Crystal record: SrPtPb (P-6m2)

SrPtPb was built from SrPtGa (P213; itself a constructed crystal) by replacing Ga by Pb, then relaxing it anew from a structure of space group P-6m2.

How was it computed?
The geometry is from r2SCAN (VASP, 450 eV cutoff) under symmetry constraints. Values from PBEsol (VASP) and the machine-learned potential MACE-MPA-0 follow a separate relaxation.

Computing times, on virtual CPUs of a shared Intel Xeon server
Method | k-points | One run
r2SCAN (VASP) | 9×9×8 | 1.7 min on 1 CPU
PBEsol (VASP) | 9×9×8 | 34 s on 1 CPU
SCAN+rVV10 (VASP) | 9×9×8 | 2.3 min on 1 CPU
MACE-MPA-0 | n/a | under 1 s on 1 CPU
One run is the wall time to compute the 3-atom cell from scratch, at fixed geometry with those k-points, plus any analysis of its bands, orbitals and charges, which differs between methods.

A machine-learned potential finds that this structure, once disturbed, distorts and gains at least 26 meV per atom. The Fermi velocity is from interpolated bands, which at times puts it 10 to 20% too low. The density of states is a broadened average over interpolated bands, and can be 20% or more from the value at the Fermi level itself.

Where are the atoms?
The crystal is hexagonal, P-6m2 (No. 187), with a = 4.761 Å, c = 4.168 Å. Its sites are Pb 1f (2/3, 1/3, 1/2); Sr 1a (0, 0, 0); Pt 1d (1/3, 2/3, 1/2).

What does the calculation predict?
Property | r2SCAN | PBEsol | MACE-MPA-0
Formation energy (eV/atom) | −0.715 | −0.571 | −0.602
Volume per atom (Å³) | 27.27 | 26.28 | 27.58
Bulk modulus (GPa) | n/a | n/a | 46
Density of states at E_F (states/eV per atom) | 0.51 | 0.53 | n/a
Mean Fermi velocity (10⁵ m/s) | 6.6 | 6.3 | n/a

It has no band gap in r2SCAN, and the states at the Fermi level are mainly Pt d and Pb p.

What has been measured?
A sample of this composition has been made, with a cell that fits Pnma (Z. Kristallogr., doi 10.1515/zkri-2025-0040, 2025).

What is known of its stability?
At 0 K, MACE-MPA-0 finds it unstable, with imaginary vibration in a supercell of 48 atoms (down to 34i cm⁻¹).